Relaxed structures: CeRu2Si2

A uniaxial stress strained CeRu2Si2 along [100]. Positive strain is tensile. The atoms and the rest of the lattice relaxed, so that the only stress is the imposed one.

CeRu2Si2 (I4/mmm), -1% uniaxial strain along [100], spin-polarized, relaxed in PBEsol (VASP):
{"group": "Immm", "cell": {"a": 4.113, "b": 4.177, "c": 9.614}, "sites": [["Ce", "2a", 0, 0, 0], ["Ru", "4j", 0, 0.5, 0.2519], ["Si", "4i", 0, 0, 0.369]]}

CeRu2Si2 (I4/mmm), -2% uniaxial strain along [100], spin-polarized, relaxed in PBEsol (VASP):
{"group": "Immm", "cell": {"a": 4.072, "b": 4.197, "c": 9.636}, "sites": [["Ce", "2a", 0, 0, 0], ["Ru", "4j", 0, 0.5, 0.2539], ["Si", "4i", 0, 0, 0.3694]]}

CeRu2Si2 (I4/mmm), -3% uniaxial strain along [100], spin-polarized, relaxed in PBEsol (VASP):
{"group": "Immm", "cell": {"a": 4.03, "b": 4.217, "c": 9.661}, "sites": [["Ce", "2a", 0, 0, 0], ["Ru", "4j", 0, 0.5, 0.2558], ["Si", "4i", 0, 0, 0.3698]]}

CeRu2Si2 (I4/mmm), -3% uniaxial strain along [100], other dimensions held, spin-polarized, relaxed in PBEsol (VASP):
{"group": "Immm", "cell": {"a": 4.03, "b": 4.155, "c": 9.595}, "sites": [["Ce", "2a", 0, 0, 0], ["Ru", "4j", 0, 0.5, 0.2541], ["Si", "4i", 0, 0, 0.3709]]}
